Monoclinic V2CoIrNi2Si6 from first principles

This crystal was built from VCoNiSi3 (R3m; itself made from CoSi2 by substitution) by making a 1 + 1 superlattice of Co and Ir (11-20) planes (on the ordered crystal's own axes).

Our DFT code relaxed the cell in HSE06, with our DFT code's soft PAW datasets, plane waves to 420 eV, Gaussian smearing of 0.02 eV. That geometry also served for rMS-RPBEl (VASP). A copy was also relaxed with r2SCAN (our DFT code) and the machine-learned potential MACE-MPA-0.

Computing times, on virtual CPUs of a shared AMD EPYC server
Method | k-points | One run
HSE06 (our DFT code) | 7×4×4 | 3.3 min on 2 CPUs
HSE06 (VASP) | 4×3×3 | not given
r2SCAN (our DFT code) | 7×4×4 | 2 min on 1 CPU
rMS-RPBEl (VASP) | 7×4×4 | not given
r2SCAN+rVV10 (our DFT code) | 7×4×4 | 64 s on 1 CPU
PBE0 (VASP) | 4×2×2 | not given
MACE-MPA-0 | n/a | under 1 s on 1 CPU
One run is the wall time to compute the 12-atom cell from scratch, at fixed geometry with those k-points, plus any analysis of its bands, orbitals and charges, which differs between methods. Semilocal runs correct the energies, forces and stresses of HSE06 (VASP) for a coarse k-mesh, and a single run's time leaves them out.

The properties listed below are for a state with no moment on Co or Ni. Spin-orbit coupling is left out of the properties listed below, though the crystal holds Ir. rMS-RPBEl is a regularised meta-GGA “made simple”, meant for molecules on metals. rMS-RPBEl typically makes a semiconductor's gap 0.8 eV too narrow.

Property | HSE06 | r2SCAN | MACE-MPA-0 | rMS-RPBEl
Band gap (eV) | 0.49 | 0.25 | n/a | 0.21
Formation energy (eV/atom) | −0.437 | −0.447 | −0.397 | n/a
Volume per atom (Å³) | 13.52 | 13.66 | 14.13 | n/a
Bulk modulus (GPa) | n/a | n/a | 153 | n/a

In HSE06 the gap is indirect. PBE0 typically makes a semiconductor's gap 0.5 eV too wide. The hybrid PBE0 in the program VASP disagrees on the band gap, giving 1.18 eV.

At 0 K, MACE-MPA-0 finds no imaginary vibration in a supercell of 24 atoms.

The crystal is monoclinic (Pm). Its primitive cell in fractional coordinates:
a, b, c = 3.826, 6.647, 6.764 Å; α, β, γ = 109.36°, 90°, 90°
Si 0 0.8883 0.6269
Si 0.5 0.3648 0.6344
Si 0 0.6296 0.8843
Si 0.5 0.1202 0.868
Si 0 0.1134 0.3705
Si 0.5 0.6327 0.3634
V 0 0.373 0.1206
V 0.5 0.8782 0.1334
Ir 0 0.4997 0.4991
Co 0.5 0.9994 0.4958
Ni 0 0.0021 0.0027
Ni 0.5 0.4985 0.001